Cu2HgGeSe3Te (Ama2)

Cu2HgGeSe3Te was built from Cu2HgGeSe3Te (Cm) by rearranging the Se and Te atoms into a pattern of space group Ama2.

Method
We optimised the atoms and lattice with plane-wave r2SCAN in VASP, keeping the symmetry. We then ran the hybrid HSE06 (VASP) on the result. For comparison we relaxed it with PBEsol (Quantum ESPRESSO).

Computing times, on virtual CPUs of a shared Intel Xeon server
Method | k-points | One run
r2SCAN (VASP) | 5×5×4 | not given
r2SCAN (GPAW) | 5×5×4 | 17 min on 8 CPUs
PBEsol (Quantum ESPRESSO) | 5×5×4 | not given
HSE06 (VASP) | 3×3×2 | not given
One run is the wall time to compute the 16-atom cell from scratch, at fixed geometry with those k-points, plus any analysis of its bands, orbitals and charges, which differs between methods.

Spin-orbit coupling is left out of the properties listed below, though the crystal holds Hg and Te.

Structure
The crystal is orthorhombic (Ama2). Its primitive cell in POSCAR format:
Cu2HgGeSe3Te
1.0
-4.1733 -4.5837 -3.3187
4.1733 -4.5797 -3.3241
0.0067 -4.894 6.7511
Cu Ge Se Te Hg
4 2 6 2 2
Direct
0.2474 0.7203 0.4968
0.7704 0.2433 0.9968
0.7704 0.2433 0.4968
0.2474 0.7203 0.9968
0.2654 0.2462 0.2468
0.7733 0.7384 0.7468
0.405 0.3702 0.4759
0.8973 0.878 0.9759
0.8599 0.3769 0.7468
0.904 0.3329 0.2468
0.405 0.3702 0.0178
0.8973 0.878 0.5178
0.3574 0.861 0.2468
0.388 0.8304 0.7468
0.2609 0.2443 0.7468
0.7714 0.7339 0.2468

Properties
Band gap (eV): r2SCAN gives 0.00, HSE06 gives 0.28, PBEsol gives 0.00
Formation energy (eV/atom): r2SCAN gives −0.248, PBEsol gives −0.169
Volume per atom (Å³): r2SCAN gives 24.62, PBEsol gives 24.07

It has no band gap in r2SCAN.

Stability
At 0 K, the machine-learned potential PET-MAD-S 1.6 finds no imaginary vibration at the zone centre. In r2SCAN another ordering, of space group Cm, lies 7 meV/atom lower.